Relaxed structures: ZrMoP2

Films of ZrMoP2 with (11-20) faces were cut to different thicknesses. Each has the bulk's composition, and bare surfaces. Indices refer to the conventional cell of the ordered crystal (P-6m2). The in-plane lattice was held at the bulk's, and all atoms relaxed.

ZrMoP2 (P-6m2), relaxed in PBEsol (Quantum ESPRESSO):
{"group": "P-6m2", "cell": {"a": 3.286, "c": 6.797}, "sites": [["Mo", "1e", "2/3", "1/3", 0], ["P", "2g", 0, 0, 0.2276], ["Zr", "1f", "2/3", "1/3", 0.5]]}

The (11-20) surface of ZrMoP2 (P-6m2), 4.9 Å film, relaxed in PBEsol (Quantum ESPRESSO):
12
Lattice="6.7968 0 0 0 5.6908 0 0 0 16.2882" pbc="T T F"
P 1.546 2.849 6.419
P 5.251 2.849 6.419
Zr 3.398 4.611 6.474
Mo 0 4.653 7.006
P 1.801 0.122 8.144
P 4.996 0.122 8.144
Mo 0 1.863 8.144
Zr 3.398 2.113 8.144
Mo 0 4.653 9.282
Zr 3.398 4.611 9.814
P 1.546 2.849 9.869
P 5.251 2.849 9.869

The (11-20) surface of ZrMoP2 (P-6m2), 6.6 Å film, relaxed in PBEsol (Quantum ESPRESSO):
16
Lattice="6.7968 0 0 0 5.6908 0 0 0 17.9323" pbc="T T F"
P 1.539 2.912 6.518
P 5.258 2.912 6.518
Zr 3.398 4.674 6.529
Mo 0 4.686 6.724
Zr 3.398 1.918 8.048
Mo 0 1.892 8.181
P 1.605 5.678 8.16
P 5.192 5.678 8.16
P 1.605 2.833 9.773
P 5.192 2.833 9.773
Mo 0 4.738 9.752
Zr 3.398 4.764 9.885
Mo 0 1.84 11.209
P 1.539 0.067 11.415
P 5.258 0.067 11.415
Zr 3.398 1.829 11.403

The (11-20) surface of ZrMoP2 (P-6m2), 8.2 Å film, relaxed in PBEsol (Quantum ESPRESSO):
20
Lattice="6.7968 0 0 0 5.6908 0 0 0 19.5764" pbc="T T F"
P 1.533 2.928 6.531
P 5.264 2.928 6.531
Zr 3.398 4.678 6.535
Mo 0 4.706 6.692
Zr 3.398 1.929 8.053
Mo 0 1.872 8.181
P 1.585 5.681 8.156
P 5.212 5.681 8.156
P 1.567 2.813 9.788
P 5.23 2.813 9.788
Mo 0 4.743 9.788
Zr 3.398 4.702 9.788
Mo 0 1.872 11.396
P 1.585 5.681 11.42
P 5.212 5.681 11.42
Zr 3.398 1.929 11.524
Mo 0 4.706 12.884
P 1.533 2.928 13.046
P 5.264 2.928 13.046
Zr 3.398 4.678 13.041

The (11-20) surface of ZrMoP2 (P-6m2), 9.9 Å film, relaxed in PBEsol (Quantum ESPRESSO):
24
Lattice="6.7968 0 0 0 5.6908 0 0 0 21.2205" pbc="T T F"
P 1.536 2.929 6.5
P 5.261 2.929 6.5
Zr 3.398 4.687 6.534
Mo 0 4.712 6.686
Zr 3.398 1.938 8.039
Mo 0 1.876 8.138
P 1.58 5.682 8.161
P 5.217 5.682 8.161
P 1.547 2.82 9.773
P 5.249 2.82 9.773
Mo 0 4.737 9.796
Zr 3.398 4.714 9.791
Mo 0 1.891 11.424
Zr 3.398 1.869 11.429
P 1.547 5.666 11.448
P 5.249 5.666 11.448
P 1.58 2.836 13.059
P 5.217 2.836 13.059
Mo 0 4.722 13.082
Zr 3.398 4.784 13.181
Mo 0 1.866 14.534
P 1.536 0.084 14.721
P 5.261 0.084 14.721
Zr 3.398 1.842 14.686
